Relaxed structures: Ti2Rh3Cu

The outermost plane of Cu on both faces of a (10-10) film of Ti2Rh3Cu was replaced by Mn, Ag or Au. The film has 24 atoms in its cell. They relaxed, at the in-plane lattice that an earlier step gave it.

A (10-10) film of Ti2Rh3Cu, about 7 Å thick ({211} on the underlying cubic axes), relaxed in PBEsol:
24
Lattice="4.2598 0 0 0 10.456 0 0 0 19.1485" pbc="T T F"
Cu 0 3.528 6.581
Ti 0 8.619 6.617
Rh 0 0.832 6.677
Rh 0 6.118 6.66
Ti 2.13 0.096 7.633
Rh 2.13 2.634 7.746
Ti 2.13 5.25 7.722
Rh 2.13 7.969 7.679
Ti 0 1.944 8.944
Rh 0 4.432 9.008
Cu 0 7.055 8.981
Rh 0 9.669 8.98
Rh 2.13 6.024 10.141
Rh 2.13 0.787 10.168
Cu 2.13 3.401 10.168
Ti 2.13 8.512 10.204
Ti 0 5.206 11.427
Rh 0 7.822 11.403
Rh 0 2.487 11.469
Ti 0 10.36 11.516
Ti 2.13 1.837 12.531
Rh 2.13 4.338 12.488
Rh 2.13 9.624 12.471
Cu 2.13 6.928 12.567

A (10-10) film of Ti2Rh3Cu, about 7 Å thick ({211} on the underlying cubic axes), relaxed in r2SCAN:
24
Lattice="4.2598 0 0 0 10.456 0 0 0 19.1485" pbc="T T F"
Cu 0 3.525 6.541
Rh 0 0.84 6.636
Rh 0 6.113 6.595
Ti 0 8.627 6.566
Ti 2.13 0.123 7.604
Rh 2.13 8.005 7.649
Ti 2.13 5.303 7.722
Rh 2.13 2.68 7.767
Ti 0 1.938 8.949
Cu 0 7.042 8.935
Rh 0 4.422 8.99
Rh 0 9.673 8.967
Rh 2.13 0.783 10.181
Cu 2.13 3.414 10.213
Rh 2.13 6.034 10.158
Ti 2.13 8.518 10.199
Ti 0 5.153 11.427
Rh 0 7.776 11.382
Rh 0 2.451 11.5
Ti 0 10.333 11.544
Rh 2.13 9.616 12.512
Ti 2.13 1.829 12.583
Rh 2.13 4.342 12.554
Cu 2.13 6.931 12.607

A (10-10) film of Ti2Rh3Cu, about 7 Å thick ({211} on the underlying cubic axes), with Mn for the outermost Cu, spin-polarized, relaxed in PBEsol:
24
Lattice="4.2598 0 0 0 10.456 0 0 0 18.9908" pbc="T T F"
Mn 0 3.601 6.337
Ti 0 8.711 6.498
Rh 0 0.915 6.624
Rh 0 6.157 6.553
Ti 2.13 0.157 7.548
Rh 2.13 2.768 7.631
Rh 2.13 8.052 7.561
Ti 2.13 5.403 7.668
Ti 0 1.947 8.905
Rh 0 4.433 8.854
Cu 0 7.066 8.896
Rh 0 9.683 8.897
Rh 2.13 0.773 10.094
Cu 2.13 3.39 10.095
Rh 2.13 6.023 10.137
Ti 2.13 8.509 10.086
Ti 0 5.053 11.323
Rh 0 2.404 11.43
Rh 0 7.688 11.359
Ti 0 10.299 11.443
Rh 2.13 4.299 12.438
Rh 2.13 9.541 12.367
Ti 2.13 1.745 12.493
Mn 2.13 6.855 12.654

A (10-10) film of Ti2Rh3Cu, about 7 Å thick ({211} on the underlying cubic axes), with Mn for the outermost Cu, spin-polarized, relaxed in r2SCAN:
24
Lattice="4.2598 0 0 0 10.456 0 0 0 18.9908" pbc="T T F"
Mn 0 3.576 6.249
Rh 0 6.163 6.516
Ti 0 8.685 6.469
Rh 0 0.865 6.571
Ti 2.13 0.144 7.527
Rh 2.13 2.748 7.631
Rh 2.13 8.05 7.566
Ti 2.13 5.394 7.655
Rh 0 4.424 8.844
Ti 0 1.94 8.885
Cu 0 7.05 8.888
Rh 0 9.679 8.899
Rh 2.13 0.777 10.092
Cu 2.13 3.405 10.103
Rh 2.13 6.032 10.147
Ti 2.13 8.516 10.106
Ti 0 5.062 11.336
Rh 0 2.405 11.425
Rh 0 7.708 11.36
Ti 0 10.312 11.464
Rh 2.13 9.591 12.42
Ti 2.13 1.771 12.522
Rh 2.13 4.293 12.475
Mn 2.13 6.88 12.742

A (10-10) film of Ti2Rh3Cu, about 7 Å thick ({211} on the underlying cubic axes), with Ag for the outermost Cu, relaxed in PBEsol:
24
Lattice="4.2598 0 0 0 10.456 0 0 0 18.9908" pbc="T T F"
Ag 0 3.538 6.156
Ti 0 8.646 6.517
Rh 0 0.778 6.573
Rh 0 6.226 6.555
Ti 2.13 0.111 7.554
Rh 2.13 7.996 7.619
Rh 2.13 2.633 7.676
Ti 2.13 5.339 7.702
Rh 0 4.413 8.843
Ti 0 1.928 8.853
Cu 0 7.029 8.919
Rh 0 9.659 8.909
Rh 2.13 0.797 10.082
Cu 2.13 3.427 10.072
Rh 2.13 6.043 10.148
Ti 2.13 8.528 10.138
Ti 0 5.117 11.289
Rh 0 7.823 11.315
Rh 0 2.46 11.371
Ti 0 10.345 11.437
Rh 2.13 4.23 12.436
Rh 2.13 9.678 12.418
Ti 2.13 1.81 12.474
Ag 2.13 6.918 12.835

A (10-10) film of Ti2Rh3Cu, about 7 Å thick ({211} on the underlying cubic axes), with Ag for the outermost Cu, relaxed in r2SCAN:
24
Lattice="4.2598 0 0 0 10.456 0 0 0 18.9908" pbc="T T F"
Ag 0 3.528 6.09
Rh 0 0.769 6.53
Rh 0 6.223 6.508
Ti 0 8.644 6.477
Ti 2.13 0.123 7.528
Rh 2.13 8.013 7.596
Rh 2.13 2.656 7.677
Ti 2.13 5.367 7.706
Rh 0 4.406 8.826
Ti 0 1.924 8.854
Cu 0 7.022 8.895
Rh 0 9.662 8.902
Rh 2.13 0.794 10.089
Cu 2.13 3.434 10.096
Ti 2.13 8.532 10.137
Rh 2.13 6.05 10.165
Ti 0 5.089 11.285
Rh 0 7.8 11.314
Rh 0 2.443 11.395
Ti 0 10.333 11.463
Ti 2.13 1.812 12.514
Rh 2.13 4.233 12.483
Rh 2.13 9.687 12.461
Ag 2.13 6.928 12.901

A (10-10) film of Ti2Rh3Cu, about 7 Å thick ({211} on the underlying cubic axes), with Au for the outermost Cu, relaxed in PBEsol:
24
Lattice="4.2598 0 0 0 10.456 0 0 0 18.9908" pbc="T T F"
Au 0 3.533 6.314
Ti 0 8.603 6.528
Rh 0 0.719 6.571
Rh 0 6.189 6.641
Ti 2.13 5.14 7.602
Rh 2.13 7.907 7.638
Ti 2.13 10.455 7.57
Rh 2.13 2.463 7.655
Ti 0 1.939 8.841
Rh 0 9.654 8.92
Rh 0 4.455 8.994
Cu 0 7.065 8.975
Cu 2.13 3.391 10.016
Rh 2.13 6.001 9.997
Rh 2.13 0.802 10.071
Ti 2.13 8.517 10.15
Rh 0 7.993 11.336
Ti 0 0.001 11.421
Rh 0 2.549 11.353
Ti 0 5.316 11.389
Rh 2.13 4.267 12.35
Rh 2.13 9.737 12.42
Ti 2.13 1.853 12.463
Au 2.13 6.923 12.676

A (10-10) film of Ti2Rh3Cu, about 7 Å thick ({211} on the underlying cubic axes), with Au for the outermost Cu, relaxed in r2SCAN:
24
Lattice="4.2598 0 0 0 10.456 0 0 0 18.9908" pbc="T T F"
Au 0 3.564 6.238
Rh 0 0.778 6.536
Rh 0 6.235 6.494
Ti 0 8.65 6.459
Ti 2.13 0.081 7.537
Ti 2.13 5.274 7.624
Rh 2.13 7.986 7.582
Rh 2.13 2.585 7.722
Ti 0 1.933 8.868
Rh 0 4.427 8.947
Cu 0 7.036 8.867
Rh 0 9.663 8.893
Rh 2.13 6.029 10.044
Rh 2.13 0.792 10.098
Cu 2.13 3.42 10.123
Ti 2.13 8.523 10.122
Rh 0 7.871 11.269
Rh 0 2.47 11.409
Ti 0 5.182 11.367
Ti 0 10.375 11.454
Ti 2.13 1.806 12.531
Rh 2.13 4.221 12.497
Rh 2.13 9.678 12.455
Au 2.13 6.892 12.752
